Computed properties of BiTiO3 (P63/mmc)

BiTiO3 was built from GdScO3 (P63/mmc) by replacing Sc by Ti, then replacing Gd by Bi.

Method
Structure relaxed by PBEsol in the program VASP. Also run on that structure: r2SCAN (VASP) and MS-PBEl (VASP). Relaxed separately: the machine-learned potential SevenNet-0.

Computing times, on virtual CPUs of a shared Intel Xeon server
Method | k-points | One run
PBEsol (VASP) | 10×10×3 | not given
r2SCAN (VASP) | 10×10×3 | not given
MS-PBEl (VASP) | 10×10×3 | not given
HSE06 (VASP) | 6×6×2 | not given
SevenNet-0 | n/a | under 1 s on 1 CPU
PBEsol+DMFT (w2dynamics) | 14×14×4 | 5.4 min on 8 CPUs
One run is the wall time to compute the 10-atom cell from scratch, at fixed geometry with those k-points, plus any analysis of its bands, orbitals and charges, which differs between methods. DMFT's k-points and times are for primitive cells, which can have fewer atoms, and one run covers its bands and all the iterations of its loop.

A machine-learned potential finds that this structure, once disturbed, distorts and gains at least 48 meV per atom. Optical values are for the mean permittivity over polarisations, from direct transitions, broadened by 0.1 eV or more, and lack excitons, local fields and phonons. They have a k-mesh of their own (14×14×4), which can leave them a few per cent off. Free electrons have Gaussian fillings of 0.2 eV here, and an assumed damping of 0.1 eV. In tests on known metals, the reflectance of orange or red light was typically 5 points off, but up to 30 in coloured ones such as copper and gold. In tests on known crystals, the index and extinction at 193 nm were typically 0.1 off, and at times 0.6. MS-PBEl is a meta-GGA “made simple”, meant for molecules on metals. The density of states is a broadened average over interpolated bands, and can be 20% or more from the value at the Fermi level itself.

Properties
Property | Method and value
Formation energy (eV/atom) | PBEsol gives −2.036, SevenNet-0 gives −2.035
Volume per atom (Å³) | PBEsol gives 13.58, SevenNet-0 gives 14.03
Reflectance at 589 nm (%) | PBEsol gives 8.7, r2SCAN gives 15.1
Refractive index at 589 nm | PBEsol gives 1.42, r2SCAN gives 1.01
Extinction coefficient at 193 nm | PBEsol gives 1.61, r2SCAN gives 1.54
Bulk modulus (GPa) | SevenNet-0 gives 145
Density of states at E_F (states/eV per atom) | PBEsol gives 0.59, r2SCAN gives 0.53, MS-PBEl gives 0.49

It has no band gap in PBEsol, and the states at the Fermi level are mainly Ti d. Dynamical mean-field theory (PBEsol+DMFT in w2dynamics; U = 4.6 eV and J = 0.57 eV on Ti d; a static U of 8 eV on O p) describes the paramagnet at 600 K. Such results depend on U and J, and some true Mott insulators stay metals. The paramagnet is a Fermi liquid. It has a mass enhancement of 1.7 and no large unscreened d moment.

Stability
At 0 K, SevenNet-0 finds it unstable, with imaginary vibration in a supercell of 40 atoms (down to 121i cm⁻¹).

Structure
{"space_group": "P63/mmc (No. 194)", "abc_angstrom": [3.519, 3.519, 12.665], "angles": [90, 90, 120], "sites": [["O", "2b", 0, 0, 0.25], ["O", "4f", 0.3333, 0.6667, 0.0953], ["Ti", "2c", 0.3333, 0.6667, 0.25], ["Bi", "2a", 0, 0, 0]]}